Computed properties of WCr3N4 (P-3m1)

This crystal was modelled from WMo3N4 (P-3m1; itself made from MoN by substitution) by replacing Mo by Cr.

How was it computed?
The geometry is from PBEsol (VASP, 520 eV cutoff) under symmetry constraints. Values from the machine-learned potential PET-OMat-S follow a separate relaxation.

Computing times, on virtual CPUs of a shared server
Method | k-points | One run
PBEsol (VASP) | 15×15×3 | 2.4 min on 1 CPU
LAK (VASP) | 15×15×3 | 2.7 min on 2 CPUs
PET-OMat-S | n/a | under 1 s on 1 CPU
One run is the wall time to compute the 8-atom cell from scratch, at fixed geometry with those k-points, plus any analysis of its bands, orbitals and charges, which differs between methods.

The density of states is a broadened average over interpolated bands, and can be 20% or more from the value at the Fermi level itself. The properties listed below are for a state with no moment on Cr.

Where are the atoms?
The crystal is trigonal (P-3m1). Its primitive cell in extended XYZ format, in Å:
8
Lattice="1.3538 -2.3448 0 1.3538 2.3448 0 0 0 10.5859" pbc="T T T"
N 1.354 -0.782 3.795
N 1.354 0.782 6.791
N 1.354 0.782 9.311
N 1.354 -0.782 1.275
Cr 0 0 2.529
Cr 0 0 8.057
Cr 0 0 0
W 0 0 5.293

What does the calculation predict?
Formation energy (eV/atom): PBEsol gives −0.637, PET-OMat-S gives −0.480
Volume per atom (Å³): PBEsol gives 8.40, PET-OMat-S gives 8.67
Bulk modulus (GPa): PET-OMat-S gives 343
Density of states at E_F (states/eV per atom): PBEsol gives 0.57

It has no band gap in PBEsol, and the states at the Fermi level are mainly Cr d. Local-orbital PBEsol in the program SIESTA disagrees on the formation energy, giving −0.839 eV/atom.

What is known of its stability?
At 0 K, PET-OMat-S finds no imaginary vibration at the zone centre.